Relaxed structures: Pt8In2Te

Biaxial strain was applied to Pt8In2Te in the (001) plane. Positive strain is tensile. Indices refer to the conventional cell of the ordered crystal (P4/mmm). The atoms and the rest of the lattice relaxed, so that the only stress is the imposed one.

Pt8In2Te (P4/mmm), -1.5% biaxial strain in the (001) plane, relaxed in PBEsol (VASP):
{"group": "P4/mmm", "cell": {"a": 3.952, "c": 11.761}, "sites": [["In", "2h", 0.5, 0.5, 0.1705], ["Pt", "2f", 0, 0.5, 0], ["Pt", "2g", 0, 0, 0.1725], ["Pt", "4i", 0, 0.5, 0.3444], ["Te", "1b", 0, 0, 0.5]]}

Pt8In2Te (P4/mmm), -3% biaxial strain in the (001) plane, relaxed in PBEsol (VASP):
{"group": "P4/mmm", "cell": {"a": 3.891, "c": 12.013}, "sites": [["In", "2h", 0.5, 0.5, 0.1703], ["Pt", "2f", 0, 0.5, 0], ["Pt", "2g", 0, 0, 0.1719], ["Pt", "4i", 0, 0.5, 0.3437], ["Te", "1b", 0, 0, 0.5]]}

Pt8In2Te (P4/mmm), -4.5% biaxial strain in the (001) plane, relaxed in PBEsol (VASP):
{"group": "P4/mmm", "cell": {"a": 3.831, "c": 12.262}, "sites": [["In", "2h", 0.5, 0.5, 0.1703], ["Pt", "2f", 0, 0.5, 0], ["Pt", "2g", 0, 0, 0.1714], ["Pt", "4i", 0, 0.5, 0.3432], ["Te", "1b", 0, 0, 0.5]]}

Pt8In2Te (P4/mmm), -4.5% biaxial strain in the (001) plane, other dimensions held, relaxed in PBEsol (VASP):
{"group": "P4/mmm", "cell": {"a": 3.831, "c": 11.515}, "sites": [["In", "2h", 0.5, 0.5, 0.1715], ["Pt", "2f", 0, 0.5, 0], ["Pt", "2g", 0, 0, 0.1737], ["Pt", "4i", 0, 0.5, 0.347], ["Te", "1b", 0, 0, 0.5]]}
